Relaxed structures from a DFT study of Zr on Be's site in BeO (P63mc)

They can include metastable forms and reference structures, such as a clean host or a free molecule. Learned potentials proposed many of the starting structures, and made any amorphous part.

A periodic cell (Be111O112Zr, charge +2), relaxed in r2SCAN:
224
Lattice="-1.3454 11.6517 -4.3705 -9.4179 6.991 4.3705 9.4179 -2.3303 8.741" pbc="T T T"
O -1.347 8.555 -2.722
O -2.695 10.881 -2.724
O 0.004 10.88 -2.724
O -4.033 13.2 -2.722
Be -1.346 10.09 -2.167
Be -2.766 12.385 -2.081
O 0 3.421 -0.616
O -1.374 5.51 -0.536
O -2.697 7.791 -0.535
O 0 7.792 -0.534
O -4.038 10.101 -0.531
O -1.347 10.108 -0.53
O 1.345 10.104 -0.532
O -5.379 12.425 -0.53
O -2.706 12.419 -0.491
O -6.71 14.742 -0.535
Zr 0.002 1.557 -0.122
Be -1.426 4.03 0.018
Be -2.713 6.259 0.006
Be 0 6.262 0.004
Be -4.035 8.552 0.002
Be -1.347 8.556 0.008
Be 1.35 8.555 0.007
Be -5.377 10.878 0.005
Be -2.694 10.863 0.031
Be 0.001 10.863 0.031
Be -6.72 13.203 0.001
Be -4.048 13.208 0.031
Be -1.345 13.204 0.033
Be -8.046 15.493 0.005
Be -5.373 15.53 0.006
Be -9.331 17.723 0.016
O -6.693 8.553 1.629
O -8.049 10.9 1.629
O -6.716 13.215 1.65
O -4.027 3.88 1.652
O -1.339 3.888 1.65
O 1.339 3.887 1.651
O -5.374 6.211 1.656
O -2.689 6.221 1.656
O 0 6.22 1.654
O 2.691 6.218 1.658
O -4.021 8.55 1.651
O -1.341 8.548 1.655
O 1.343 8.547 1.656
O 4.031 8.545 1.657
O -5.376 10.878 1.658
O -2.69 10.873 1.665
O -0.005 10.872 1.665
O 2.674 10.878 1.65
O -9.418 13.214 1.654
O -4.036 13.208 1.665
O -1.347 13.205 1.664
O -8.067 15.534 1.655
O -5.377 15.538 1.652
O 0 1.556 1.845
Be -2.697 3.112 2.206
Be 2.698 3.11 2.206
Be -4.025 5.437 2.191
Be 4.029 5.43 2.192
Be -1.346 5.468 2.205
Be 1.347 5.466 2.205
Be -5.336 7.763 2.177
Be -2.678 7.776 2.194
Be 0 7.777 2.196
Be 2.68 7.77 2.194
Be -6.71 10.109 2.166
Be -4.029 10.1 2.194
Be -1.346 10.096 2.202
Be 1.333 10.097 2.196
Be 3.992 10.094 2.177
Be -5.377 12.434 2.193
Be -2.691 12.426 2.2
Be -0.002 12.426 2.199
Be -8.056 12.47 2.176
Be -9.415 14.769 2.189
Be -6.716 14.765 2.19
Be -4.04 14.759 2.196
Be -8.05 17.074 2.2
Be 1.421 0.733 2.289
Be 0 3.196 2.292
O 4.037 0.779 3.841
O -2.681 3.102 3.844
O 2.683 3.1 3.844
O 5.378 3.107 3.839
O -6.678 5.376 3.834
O -4.014 5.427 3.839
O -1.34 5.436 3.846
O 1.341 5.434 3.847
O 4.02 5.416 3.841
O -7.801 7.612 3.753
O 5.335 7.707 3.834
O -5.305 7.758 3.835
O -2.668 7.768 3.845
O 0 7.765 3.847
O 2.673 7.758 3.844
O 6.458 9.944 3.754
O -6.753 10.085 3.84
O -4.038 10.099 3.844
O -1.352 10.097 3.848
O 1.322 10.096 3.845
O 3.96 10.09 3.835
O -5.384 12.427 3.843
O -2.692 12.427 3.846
O -0.001 12.428 3.845
O -8.043 12.501 3.835
O -6.717 14.78 3.84
O -4.041 14.757 3.841
O 1.361 0.767 3.879
O 0.001 3.125 3.884
Be 4.032 -0.774 4.374
Be 2.703 1.555 4.402
Be 5.378 1.56 4.372
Be -1.353 3.894 4.404
Be 1.356 3.892 4.404
Be 4.032 3.875 4.378
Be -5.34 6.192 4.374
Be -2.678 6.216 4.378
Be 0.001 6.218 4.382
Be 2.683 6.208 4.379
Be 5.354 6.172 4.375
Be 6.642 8.402 4.386
Be -6.56 8.543 4.388
Be -3.987 8.547 4.379
Be -1.335 8.546 4.38
Be 1.334 8.543 4.378
Be 3.998 8.523 4.373
Be -5.361 10.886 4.38
Be -2.689 10.876 4.379
Be -0.013 10.874 4.378
Be 2.64 10.874 4.378
Be 5.215 10.875 4.388
Be -7.992 11.021 4.389
Be -6.702 13.248 4.379
Be -4.035 13.2 4.373
Be -1.346 13.195 4.374
Be 1.343 13.199 4.372
Be -5.38 15.544 4.372
Be -2.693 15.51 4.351
O 6.694 -0.767 6
O 2.69 1.554 6.036
O 5.377 1.556 6.028
O -1.348 3.89 6.043
O 1.348 3.888 6.043
O 4.033 3.881 6.026
O 6.717 3.897 6.019
O -5.377 6.214 6.022
O -2.685 6.214 6.032
O 0.001 6.213 6.04
O 2.686 6.211 6.032
O 5.374 6.213 6.024
O -6.73 8.537 6.019
O -4.031 8.544 6.027
O -1.34 8.543 6.034
O 1.341 8.541 6.033
O 4.034 8.543 6.021
O -5.391 10.867 6.024
O -2.695 10.872 6.028
O -0.003 10.874 6.028
O 2.687 10.87 6.026
O -4.045 13.19 6.022
O -1.347 13.201 6.031
O 1.353 13.191 6.022
O -2.701 15.505 6.002
Be 6.711 0.788 6.536
Be 8.056 3.15 6.545
Be -4.065 14.725 6.546
Be -1.346 14.739 6.535
Be 4.029 0.777 6.562
Be 0 3.104 6.564
Be 2.695 3.104 6.566
Be 5.376 3.113 6.556
Be -4.029 5.434 6.557
Be -1.345 5.44 6.563
Be 1.346 5.438 6.563
Be 4.033 5.43 6.558
Be 6.719 5.446 6.558
Be -5.355 7.758 6.571
Be -2.685 7.77 6.556
Be 0 7.769 6.558
Be 2.687 7.765 6.554
Be 5.359 7.752 6.569
Be -4.033 10.096 6.562
Be -1.346 10.101 6.555
Be 1.337 10.098 6.557
Be 4.011 10.087 6.569
Be -2.695 12.42 6.556
Be 0.002 12.42 6.555
Be 2.695 12.418 6.558
O 4.038 0.776 8.212
O 6.751 0.765 8.21
O 0.001 3.1 8.208
O 2.697 3.104 8.211
O 5.383 3.109 8.21
O -4.038 5.441 8.205
O -1.339 5.442 8.242
O 1.34 5.441 8.242
O 4.04 5.436 8.206
O -2.695 7.774 8.204
O 0 7.761 8.24
O 2.697 7.772 8.203
O -1.348 10.104 8.206
O 1.345 10.103 8.206
O -2.694 12.43 8.209
O 0.002 12.429 8.211
O -1.345 14.787 8.21
Be 5.361 1.567 8.748
Be 1.349 3.858 8.722
Be 4.037 3.884 8.741
Be -2.713 6.228 8.72
Be 0 6.215 8.698
Be 2.714 6.224 8.72
Be -1.364 8.562 8.719
Be 1.365 8.56 8.719
Be -2.697 10.877 8.739
Be -0.002 10.875 8.738
Be -1.346 13.18 8.745
O 1.355 3.853 10.372
O -1.367 8.57 10.371
O 0.001 6.215 10.578
Be -1.459 5.374 10.809
Be 1.46 5.373 10.809
Be 0.001 7.899 10.809
Be 2.719 3.073 10.916

A periodic cell (Be111O112Zr, atomic moments summing to 1.5 μB), relaxed in r2SCAN:
224
Lattice="-1.3454 11.6517 -4.3705 -9.4179 6.991 4.3705 9.4179 -2.3303 8.741" pbc="T T T"
O -1.347 8.547 -2.723
O -2.703 10.866 -2.719
O 0.011 10.865 -2.719
O -4.049 13.197 -2.717
Be -1.347 10.101 -2.187
Be -2.703 12.42 -2.129
O 0.001 3.566 -0.646
O -1.395 5.545 -0.536
O -2.702 7.799 -0.536
O 0 7.8 -0.535
O -4.044 10.097 -0.531
O -1.349 10.111 -0.533
O 1.349 10.102 -0.533
O -5.384 12.42 -0.531
O -2.718 12.412 -0.486
O -6.705 14.731 -0.535
Zr -0.001 1.551 -0.23
Be -1.379 4.024 0.004
Be -2.719 6.263 0.007
Be 0 6.261 -0.003
Be -4.04 8.554 -0.001
Be -1.349 8.563 0
Be 1.352 8.557 0.001
Be -5.381 10.873 0.003
Be -2.699 10.871 0.018
Be 0.003 10.87 0.017
Be -6.72 13.195 -0.002
Be -4.042 13.199 0.018
Be -1.345 13.203 -0.002
Be -8.044 15.486 0.005
Be -5.367 15.524 -0.003
Be -9.313 17.765 0.003
O -4.033 3.88 1.649
O -6.686 8.554 1.616
O -4.02 8.55 1.648
O -8.043 10.907 1.617
O 2.671 10.878 1.645
O -6.713 13.216 1.646
O -5.375 15.536 1.647
O -1.347 3.897 1.653
O 1.346 3.895 1.654
O -5.376 6.209 1.655
O -2.693 6.225 1.659
O 0.001 6.223 1.651
O 2.697 6.221 1.66
O -1.341 8.549 1.651
O 1.345 8.547 1.652
O 4.033 8.544 1.656
O -5.378 10.877 1.656
O -2.692 10.869 1.664
O -0.007 10.87 1.662
O -9.42 13.213 1.653
O -4.04 13.207 1.663
O -1.347 13.203 1.656
O -8.064 15.526 1.657
O 0.001 1.552 1.929
Be 1.359 0.767 2.241
Be -2.687 3.103 2.185
Be -0.001 3.12 2.244
Be 2.688 3.101 2.185
Be -4.026 5.433 2.188
Be -1.343 5.45 2.194
Be 1.346 5.448 2.194
Be 4.03 5.425 2.188
Be -5.345 7.766 2.183
Be -2.68 7.775 2.19
Be 0.001 7.774 2.188
Be 2.684 7.768 2.192
Be -6.728 10.097 2.177
Be -4.035 10.099 2.192
Be -1.348 10.097 2.195
Be 1.332 10.098 2.191
Be 3.999 10.098 2.183
Be -5.38 12.429 2.191
Be -2.69 12.428 2.186
Be -0.003 12.428 2.186
Be -8.055 12.463 2.183
Be -9.416 14.769 2.187
Be -6.715 14.764 2.19
Be -4.038 14.758 2.19
Be -8.06 17.082 2.191
O -7.677 7.537 3.725
O 6.332 9.868 3.725
O 4.043 0.777 3.84
O -2.679 3.097 3.84
O 2.682 3.095 3.84
O 5.379 3.103 3.837
O -6.658 5.34 3.835
O -4.006 5.422 3.836
O -1.337 5.439 3.842
O 1.342 5.435 3.842
O 4.016 5.405 3.838
O 5.315 7.67 3.832
O -5.264 7.757 3.834
O -2.658 7.768 3.841
O 0 7.765 3.84
O 2.667 7.753 3.84
O -6.75 10.085 3.839
O -4.035 10.101 3.842
O -1.353 10.097 3.844
O 1.31 10.095 3.841
O 3.92 10.087 3.834
O -5.378 12.428 3.841
O -2.69 12.427 3.839
O -0.004 12.428 3.839
O -8.024 12.537 3.835
O -6.709 14.787 3.84
O -4.04 14.757 3.835
O 1.372 0.759 3.884
O 0 3.135 3.888
Be 4.035 -0.774 4.369
Be 2.697 1.547 4.388
Be 5.384 1.553 4.372
Be -1.345 3.89 4.39
Be 1.347 3.887 4.391
Be 4.026 3.866 4.371
Be -5.342 6.191 4.365
Be -2.674 6.213 4.374
Be 0.003 6.214 4.377
Be 2.681 6.202 4.374
Be 5.354 6.165 4.375
Be 6.623 8.444 4.373
Be -6.59 8.502 4.374
Be -3.982 8.547 4.377
Be -1.333 8.545 4.376
Be 1.334 8.541 4.374
Be 4 8.522 4.365
Be 5.244 10.833 4.375
Be -5.382 10.874 4.372
Be -2.693 10.877 4.373
Be -0.017 10.876 4.373
Be 2.636 10.874 4.377
Be -8.039 11.016 4.376
Be -4.033 13.2 4.368
Be -1.346 13.203 4.371
Be 1.343 13.202 4.368
Be -6.698 13.25 4.379
Be -5.374 15.548 4.372
Be -2.69 15.519 4.354
O 6.685 -0.766 5.987
O 2.693 1.555 6.033
O 5.377 1.555 6.026
O -1.35 3.889 6.037
O 1.351 3.887 6.037
O 4.033 3.878 6.021
O 6.714 3.898 6.015
O -5.372 6.211 6.018
O -2.684 6.215 6.026
O 0.002 6.213 6.03
O 2.687 6.209 6.026
O 5.371 6.205 6.024
O -6.715 8.537 6.022
O -4.024 8.545 6.026
O -1.338 8.545 6.028
O 1.34 8.542 6.026
O 4.03 8.539 6.016
O -5.385 10.866 6.02
O -2.694 10.872 6.022
O -0.006 10.874 6.022
O 2.679 10.869 6.026
O -4.043 13.184 6.015
O -1.346 13.198 6.025
O 1.351 13.185 6.015
O -2.702 15.492 5.986
Be 6.728 0.777 6.547
Be -1.345 14.757 6.546
Be 4.033 0.777 6.56
Be 0 3.103 6.552
Be 2.693 3.104 6.562
Be 5.378 3.109 6.556
Be 8.055 3.14 6.553
Be -4.029 5.435 6.552
Be -1.341 5.439 6.566
Be 1.343 5.437 6.567
Be 4.032 5.429 6.557
Be 6.719 5.447 6.556
Be -5.368 7.762 6.562
Be -2.685 7.769 6.555
Be 0 7.764 6.564
Be 2.688 7.765 6.551
Be 5.369 7.76 6.561
Be -4.036 10.095 6.558
Be -1.347 10.1 6.554
Be 1.337 10.097 6.557
Be 4.023 10.089 6.562
Be -2.693 12.423 6.555
Be 0 12.423 6.557
Be 2.696 12.416 6.557
Be -4.055 14.726 6.552
O 4.032 0.776 8.21
O 6.746 0.765 8.209
O 0 3.099 8.197
O 2.696 3.103 8.206
O 5.378 3.109 8.21
O -4.036 5.442 8.199
O -1.342 5.44 8.223
O 1.342 5.439 8.224
O 4.038 5.432 8.203
O -2.692 7.773 8.197
O 0 7.764 8.222
O 2.694 7.769 8.195
O -1.348 10.103 8.2
O 1.343 10.101 8.202
O -2.692 12.423 8.206
O 0.001 12.421 8.21
O -1.345 14.778 8.208
Be 5.379 1.553 8.742
Be 1.346 3.867 8.724
Be 4.034 3.882 8.742
Be -2.702 6.224 8.725
Be 2.703 6.219 8.725
Be -1.356 8.555 8.725
Be 1.356 8.552 8.725
Be -2.695 10.875 8.738
Be -0.003 10.871 8.74
Be -1.346 13.2 8.74
Be 0 6.214 8.769
O 1.358 3.841 10.357
O -1.375 8.577 10.357
O 0 6.213 10.462
Be 2.711 3.073 10.924
Be -1.461 5.369 10.877
Be 1.462 5.369 10.878
Be 0 7.902 10.877

A periodic cell (Be111O112Zr, charge -2), relaxed in r2SCAN:
224
Lattice="-1.3454 11.6517 -4.3705 -9.4179 6.991 4.3705 9.4179 -2.3303 8.741" pbc="T T T"
O -1.346 8.558 -2.727
O -2.697 10.858 -2.71
O 0.003 10.876 -2.733
O -4.05 13.193 -2.7
Be -1.346 10.111 -2.194
Be -2.674 12.442 -2.192
O -1.42 5.602 -0.523
O -2.708 7.823 -0.536
O 0.002 7.817 -0.53
O -4.052 10.108 -0.53
O -1.349 10.116 -0.535
O 1.345 10.113 -0.541
O -5.387 12.417 -0.527
O -2.705 12.422 -0.515
O -6.703 14.732 -0.54
O 0.014 3.743 -0.43
Be -2.734 6.286 0.003
Be 0.004 6.262 -0.004
Be -4.045 8.564 -0.003
Be -1.349 8.571 -0.003
Be 1.355 8.571 -0.003
Be -5.399 10.87 0.02
Be -2.701 10.881 0
Be 0 10.885 -0.003
Be -6.721 13.196 0.001
Be -4.039 13.197 0.003
Be -8.044 15.492 0.002
Be -9.351 17.781 -0.021
Be -1.392 4.085 0.087
O -4.029 3.877 1.647
O -5.36 6.197 1.645
O -6.67 8.531 1.583
O -4.023 8.552 1.647
O -0.009 10.87 1.649
O 2.676 10.876 1.636
O -8.035 10.986 1.628
O -6.701 13.245 1.644
O -1.353 13.198 1.644
O -5.372 15.548 1.641
O -1.364 3.933 1.715
O 1.383 3.931 1.709
O -2.697 6.24 1.665
O 0.006 6.233 1.66
O 2.707 6.236 1.665
O 4.033 8.543 1.653
O -1.342 8.554 1.651
O 1.346 8.553 1.65
O -5.395 10.871 1.663
O -2.698 10.872 1.653
O -4.039 13.202 1.652
O -9.413 13.255 1.659
O -8.062 15.543 1.655
O -0.003 1.605 1.806
Be 1.328 0.8 2.182
Be -2.689 3.105 2.188
Be 0.009 3.135 2.215
Be 2.696 3.099 2.192
Be -4.023 5.429 2.179
Be 4.033 5.418 2.186
Be -1.347 5.472 2.215
Be 1.358 5.468 2.213
Be -5.358 7.761 2.171
Be -2.687 7.784 2.19
Be 0.004 7.781 2.186
Be 2.696 7.783 2.19
Be -6.834 10.06 2.204
Be -4.056 10.102 2.183
Be -1.351 10.102 2.184
Be 1.346 10.11 2.18
Be 4.037 10.12 2.175
Be -5.387 12.422 2.185
Be -2.694 12.428 2.179
Be -0.004 12.428 2.176
Be -8.046 12.498 2.193
Be -9.416 14.786 2.188
Be -6.709 14.783 2.187
Be -4.037 14.758 2.183
Be -8.069 17.102 2.18
O -7.746 7.536 3.688
O 1.352 0.772 3.848
O 4.035 0.773 3.818
O -2.687 3.099 3.844
O 2.692 3.09 3.839
O 5.386 3.113 3.819
O -6.661 5.341 3.834
O -4.011 5.427 3.832
O 4.013 5.397 3.833
O 5.306 7.641 3.839
O -5.293 7.762 3.827
O -2.666 7.777 3.838
O 0 7.773 3.838
O 2.668 7.762 3.838
O 6.329 9.798 3.758
O -4.038 10.101 3.835
O -1.352 10.098 3.835
O 1.317 10.096 3.834
O 3.932 10.09 3.833
O -5.376 12.431 3.836
O -2.689 12.423 3.83
O 0.003 12.418 3.829
O -7.986 12.591 3.845
O -4.045 14.746 3.82
O -6.7 14.814 3.837
O 0.002 3.133 3.872
O 1.345 5.449 3.853
O -1.34 5.455 3.855
Zr -9.446 8.681 3.856
O -6.753 10.096 3.859
Be 4.041 -0.764 4.365
Be 2.696 1.54 4.376
Be -0.002 1.556 4.353
Be 5.387 1.555 4.42
Be -4.024 3.876 4.366
Be -1.344 3.888 4.375
Be 1.352 3.882 4.375
Be 4.035 3.859 4.375
Be -5.357 6.197 4.355
Be -2.683 6.223 4.374
Be 0.004 6.223 4.385
Be 2.692 6.211 4.371
Be 5.355 6.154 4.371
Be 6.644 8.433 4.379
Be -6.655 8.502 4.359
Be -4.003 8.548 4.374
Be -1.334 8.547 4.38
Be 1.338 8.546 4.375
Be 4.019 8.526 4.357
Be 5.286 10.802 4.393
Be -5.386 10.871 4.368
Be -2.695 10.874 4.367
Be -0.009 10.873 4.368
Be 2.655 10.874 4.366
Be -4.033 13.198 4.367
Be -1.339 13.194 4.363
Be 1.365 13.186 4.356
Be -6.679 13.281 4.381
Be -2.691 15.515 4.372
Be -5.362 15.563 4.374
Be -8.005 11.059 4.451
O 2.663 1.544 6.017
O 5.272 1.623 5.982
O -1.349 3.88 6.015
O 1.349 3.875 6.011
O 4.019 3.904 6.014
O 6.704 3.929 6.007
O -5.378 6.216 6.007
O -2.692 6.224 6.012
O 0.004 6.212 6.022
O 2.698 6.22 6.01
O 5.374 6.215 6.021
O -6.72 8.538 6.01
O -4.028 8.544 6.019
O -1.336 8.539 6.027
O 1.342 8.538 6.026
O 4.033 8.54 6.016
O -5.382 10.862 6.016
O -2.689 10.858 6.012
O 0.002 10.858 6.015
O 2.691 10.855 6.024
O 1.377 13.146 6.008
O -4.051 13.157 6.01
O -1.338 13.155 6.01
O -2.729 15.389 5.984
Be 4.07 0.797 6.532
Be 0.001 3.101 6.543
Be 2.701 3.093 6.54
Be 5.378 3.078 6.535
Be -4.032 5.447 6.549
Be 1.36 5.424 6.539
Be 4.038 5.431 6.549
Be -2.692 12.41 6.546
Be 0.011 12.407 6.546
Be 2.711 12.402 6.546
Be -1.34 14.729 6.516
Be 8.037 3.174 6.561
Be -1.35 5.432 6.551
Be 6.715 5.456 6.55
Be -5.376 7.767 6.556
Be -2.686 7.773 6.57
Be 0.002 7.752 6.588
Be 2.689 7.766 6.554
Be 5.373 7.768 6.559
Be -4.034 10.091 6.558
Be -1.341 10.092 6.557
Be 1.344 10.09 6.559
Be 4.034 10.082 6.565
Be -4.052 14.712 6.558
Be 7.411 0.446 6.762
O 1.395 5.397 8.148
O 4.048 0.767 8.2
O 0.005 3.087 8.183
O 2.716 3.077 8.181
O 5.387 3.11 8.208
O -4.04 5.449 8.185
O -1.368 5.412 8.161
O 4.054 5.429 8.191
O 0.004 7.735 8.235
O -2.684 7.778 8.199
O 2.688 7.768 8.196
O -1.338 10.109 8.191
O 1.342 10.102 8.199
O -2.689 12.416 8.196
O 0.009 12.419 8.201
O -1.342 14.746 8.189
O 6.796 0.756 8.282
Be 5.411 1.536 8.7
Be 1.366 3.841 8.718
Be 4.043 3.869 8.727
Be 0.018 6.115 8.749
Be -2.691 6.229 8.725
Be 2.705 6.205 8.704
Be -2.692 10.869 8.737
Be -0.001 10.874 8.748
Be -1.342 13.197 8.727
Be 1.333 8.542 8.756
Be -1.345 8.551 8.764
O 0.065 5.71 10.232
O 1.425 3.718 10.338
O -2.718 6.183 10.323
O -1.335 8.691 10.354
Be 1.461 5.319 10.8
Be 2.733 3.036 10.918
Be -1.395 5.39 10.877
Be 0.023 8.042 11.094

A periodic cell (Be111O112Zr, charge -4), relaxed in r2SCAN:
224
Lattice="-1.3454 11.6517 -4.3705 -9.4179 6.991 4.3705 9.4179 -2.3303 8.741" pbc="T T T"
O -1.345 8.525 -2.711
O -2.696 10.807 -2.598
O 0.005 10.803 -2.595
O -4.101 13.24 -2.6
Be -1.348 10.062 -2.125
Be -2.714 12.418 -2.143
O -1.405 5.534 -0.533
O -2.705 7.796 -0.534
O 0.003 7.784 -0.528
O -4.057 10.087 -0.517
O -1.346 10.087 -0.483
O 1.361 10.089 -0.504
O -5.408 12.422 -0.518
O -2.721 12.415 -0.478
O -6.717 14.739 -0.537
Zr 0 1.557 -0.381
O -0.001 3.584 -0.205
Be -0.001 6.217 -0.016
Be -2.723 6.255 -0.009
Be -1.35 8.544 0.009
Be 1.356 8.545 0.004
Be -4.056 8.554 0.008
Be -2.712 10.866 0.026
Be 0.006 10.87 0.019
Be -6.734 13.193 0.009
Be -4.061 13.197 0.023
Be -1.35 13.2 -0.011
Be -8.058 15.493 -0.006
Be -5.393 15.539 0.003
Be -1.394 4.024 0.114
Be 1.391 4.023 0.116
Be -5.407 10.866 0.068
Be -9.324 17.759 0.119
O -5.384 6.218 1.646
O -6.704 8.521 1.563
O 1.349 8.546 1.65
O -4.032 8.552 1.643
O 4.038 8.554 1.644
O -8.085 10.918 1.564
O -5.276 10.941 1.628
O 2.685 10.879 1.648
O -9.419 13.212 1.649
O -6.723 13.216 1.648
O -1.35 13.203 1.644
O -5.391 15.548 1.645
O -4.06 3.899 1.655
O -2.707 6.237 1.655
O 0.002 6.218 1.655
O 2.707 6.236 1.655
O -1.341 8.543 1.653
O -2.668 10.872 1.663
O 0.005 10.87 1.659
O -4.034 13.23 1.658
O -8.065 15.518 1.662
O -1.41 3.932 1.77
O 1.406 3.928 1.771
O -0.002 1.551 1.885
Be 1.363 0.765 2.225
Be -2.732 3.128 2.238
Be -0.003 3.128 2.211
Be 2.727 3.123 2.238
Be -4.061 5.448 2.174
Be 4.058 5.441 2.17
Be -1.364 5.467 2.212
Be 1.365 5.464 2.213
Be -5.422 7.796 2.171
Be -2.708 7.786 2.173
Be 0.004 7.773 2.17
Be 2.716 7.786 2.175
Be -4.073 10.121 2.172
Be -1.346 10.108 2.18
Be 1.355 10.113 2.178
Be 4.076 10.132 2.174
Be -8.07 12.39 2.172
Be -5.385 12.394 2.174
Be -2.698 12.432 2.181
Be -0.006 12.435 2.186
Be -9.42 14.744 2.182
Be -6.723 14.748 2.187
Be -4.042 14.76 2.174
Be -8.06 17.067 2.227
Be -7.384 9.725 2.427
O 5.388 3.115 3.823
O -6.681 5.341 3.836
O -4.033 5.436 3.825
O 4.029 5.414 3.82
O -1.348 5.468 3.847
O 1.35 5.463 3.848
O 5.334 7.675 3.83
O -5.277 7.775 3.835
O -2.668 7.784 3.813
O 0.006 7.784 3.814
O 2.691 7.776 3.814
O -4.036 10.106 3.836
O -1.351 10.113 3.822
O 1.318 10.111 3.818
O 3.93 10.111 3.834
O -5.38 12.434 3.84
O -2.701 12.433 3.819
O 0.002 12.432 3.821
O -8.015 12.525 3.84
O -6.708 14.786 3.838
O -4.05 14.755 3.808
O 1.367 0.761 3.889
O 4.054 0.76 3.853
O -2.711 3.115 3.873
O -0.002 3.13 3.869
O 2.709 3.103 3.875
O -6.763 10.08 3.93
O -7.664 7.53 4.155
O 6.315 9.863 4.154
Be -2.707 6.235 4.343
Be 2.713 6.229 4.344
Be -1.346 8.567 4.336
Be 1.361 8.564 4.335
Be -5.398 10.87 4.341
Be 4.055 -0.775 4.388
Be 2.71 1.541 4.394
Be 5.401 1.553 4.428
Be -1.352 3.884 4.357
Be 1.352 3.879 4.358
Be 4.049 3.873 4.382
Be -5.39 6.217 4.354
Be 0.003 6.234 4.351
Be 5.37 6.176 4.358
Be -4 8.56 4.361
Be 4.047 8.555 4.353
Be -2.703 10.893 4.364
Be -0.013 10.893 4.364
Be 2.649 10.891 4.361
Be -6.696 13.244 4.364
Be -4.032 13.21 4.361
Be -1.349 13.22 4.413
Be -5.361 15.556 4.368
Be 6.631 8.44 4.489
Be -6.589 8.515 4.489
Be 5.242 10.85 4.489
O -2.727 15.535 5.931
O 2.668 1.549 6.028
O 5.271 1.626 5.989
O -1.354 3.875 5.977
O 1.349 3.869 5.977
O 4.024 3.91 6.017
O 6.719 3.893 6.008
O -5.393 6.217 6.021
O -2.721 6.233 5.965
O 0.001 6.227 5.974
O 2.72 6.236 5.966
O 5.379 6.203 6.018
O -4.027 8.549 6.016
O -1.36 8.563 5.958
O 1.372 8.564 5.958
O 4.046 8.554 6.014
O -5.367 10.884 6.021
O -2.706 10.859 6.006
O 0.009 10.854 6.003
O 2.674 10.883 6.017
O -1.347 13.076 5.976
O -4.035 13.204 6.003
O 1.34 13.198 6.006
O -6.666 8.573 6.141
Be 0.005 7.831 6.449
Be 4.07 0.801 6.541
Be -0.002 3.103 6.535
Be 2.699 3.1 6.54
Be 5.382 3.076 6.538
Be 8.066 3.07 6.538
Be -4.049 5.446 6.543
Be -1.393 5.423 6.453
Be 1.396 5.419 6.452
Be 4.043 5.436 6.548
Be 6.725 5.427 6.548
Be -2.69 7.782 6.538
Be 2.702 7.779 6.534
Be -1.351 10.116 6.531
Be 1.341 10.11 6.542
Be -0.036 12.45 6.531
Be 2.672 12.437 6.546
Be -2.659 12.45 6.528
Be -3.992 14.78 6.536
Be 5.367 7.75 6.598
Be -5.356 7.769 6.599
Be -4.031 10.102 6.553
Be 4.009 10.1 6.597
Be 7.384 0.405 6.797
Be -1.345 15.522 6.796
O -1.416 5.404 8.02
O 1.417 5.401 8.019
O 0.001 7.859 8.016
O 4.032 0.784 8.206
O -0.001 3.108 8.16
O 2.703 3.097 8.177
O 5.376 3.115 8.209
O -4.046 5.442 8.178
O 4.049 5.433 8.182
O -2.686 7.777 8.161
O 2.686 7.771 8.161
O -1.352 10.122 8.171
O 1.343 10.12 8.18
O -2.69 12.429 8.2
O -0.002 12.426 8.206
O 6.759 0.763 8.299
Be 0.002 6.222 8.281
O -1.346 14.8 8.299
Be 2.687 1.561 8.732
Be 5.392 1.551 8.711
Be -1.342 3.888 8.707
Be 1.344 3.885 8.706
Be 4.026 3.886 8.735
Be -2.684 6.226 8.709
Be 2.687 6.219 8.709
Be 1.344 8.549 8.709
Be -1.344 8.553 8.705
Be -2.688 10.877 8.732
Be -0.008 10.874 8.733
Be -1.346 13.222 8.71
O 0 6.222 9.73
O 1.382 3.88 10.302
O -2.716 6.194 10.303
O -1.333 8.589 10.302
Be -1.097 5.586 10.708
Be 1.098 5.585 10.707
Be -0.001 7.488 10.708
Be 2.647 3.125 10.908
